Relaxed structures: Ti2O

A uniaxial stress strained Ti2O along [1-100]. Positive strain is tensile. The atoms and the rest of the lattice relaxed, so that the only stress is the imposed one.

Ti2O (P-3m1), relaxed in MS0 (VASP):
{"group": "P-3m1", "cell": {"a": 2.96, "c": 4.825}, "sites": [["O", "1a", 0, 0, 0], ["Ti", "2d", "1/3", "2/3", 0.2697]]}

Ti2O (P-3m1), -1% uniaxial strain along [1-100], relaxed in r2SCAN (VASP):
{"group": "C2/m", "cell": {"a": 5.071, "b": 2.964, "c": 4.832, "beta": 90.26}, "sites": [["O", "2a", 0, 0, 0], ["Ti", "4i", 0.1679, 0.5, 0.2699]]}

Ti2O (P-3m1), -1% uniaxial strain along [1-100], relaxed in PBEsol (VASP):
{"group": "C2/m", "cell": {"a": 5.064, "b": 2.961, "c": 4.741, "beta": 90.32}, "sites": [["O", "2a", 0, 0, 0], ["Ti", "4i", 0.1677, 0.5, 0.2642]]}

Ti2O (P-3m1), -1% uniaxial strain along [1-100], relaxed in MS0 (VASP):
{"group": "C2/m", "cell": {"a": 5.075, "b": 2.968, "c": 4.832, "beta": 90.22}, "sites": [["O", "2a", 0, 0, 0], ["Ti", "4i", 0.1672, 0.5, 0.2701]]}

Ti2O (P-3m1), -2% uniaxial strain along [1-100], relaxed in r2SCAN (VASP):
{"group": "C2/m", "cell": {"a": 5.019, "b": 2.972, "c": 4.844, "beta": 90.57}, "sites": [["O", "2a", 0, 0, 0], ["Ti", "4i", 0.1691, 0.5, 0.2705]]}

Ti2O (P-3m1), -2% uniaxial strain along [1-100], relaxed in PBEsol (VASP):
{"group": "C2/m", "cell": {"a": 5.013, "b": 2.968, "c": 4.754, "beta": 90.68}, "sites": [["O", "2a", 0, 0, 0], ["Ti", "4i", 0.169, 0.5, 0.265]]}

Ti2O (P-3m1), -2% uniaxial strain along [1-100], relaxed in MS0 (VASP):
{"group": "C2/m", "cell": {"a": 5.023, "b": 2.975, "c": 4.845, "beta": 90.51}, "sites": [["O", "2a", 0, 0, 0], ["Ti", "4i", 0.1687, 0.5, 0.2708]]}

Ti2O (P-3m1), -3% uniaxial strain along [1-100], relaxed in r2SCAN (VASP):
{"group": "C2/m", "cell": {"a": 4.968, "b": 2.981, "c": 4.856, "beta": 90.92}, "sites": [["O", "2a", 0, 0, 0], ["Ti", "4i", 0.1706, 0.5, 0.271]]}

Ti2O (P-3m1), -3% uniaxial strain along [1-100], relaxed in PBEsol (VASP):
{"group": "C2/m", "cell": {"a": 4.962, "b": 2.977, "c": 4.767, "beta": 91.08}, "sites": [["O", "2a", 0, 0, 0], ["Ti", "4i", 0.1705, 0.5, 0.2657]]}

Ti2O (P-3m1), -3% uniaxial strain along [1-100], relaxed in MS0 (VASP):
{"group": "C2/m", "cell": {"a": 4.972, "b": 2.983, "c": 4.859, "beta": 90.88}, "sites": [["O", "2a", 0, 0, 0], ["Ti", "4i", 0.171, 0.5, 0.2715]]}

Ti2O (P-3m1), -3% uniaxial strain along [1-100], other dimensions held, relaxed in r2SCAN (VASP):
{"group": "C2/m", "cell": {"a": 4.968, "b": 2.957, "c": 4.82, "beta": 90.0}, "sites": [["O", "2a", 0, 0, 0], ["Ti", "4i", 0.1683, 0.5, 0.7288]]}

Ti2O (P-3m1), -3% uniaxial strain along [1-100], other dimensions held, relaxed in PBEsol (VASP):
{"group": "C2/m", "cell": {"a": 4.962, "b": 2.953, "c": 4.729, "beta": 90.0}, "sites": [["O", "2a", 0, 0, 0], ["Ti", "4i", 0.1677, 0.5, 0.7341]]}

Ti2O (P-3m1), -3% uniaxial strain along [1-100], other dimensions held, relaxed in MS0 (VASP):
{"group": "C2/m", "cell": {"a": 4.972, "b": 2.96, "c": 4.825, "beta": 90.0}, "sites": [["O", "2a", 0, 0, 0], ["Ti", "4i", 0.169, 0.5, 0.7285]]}
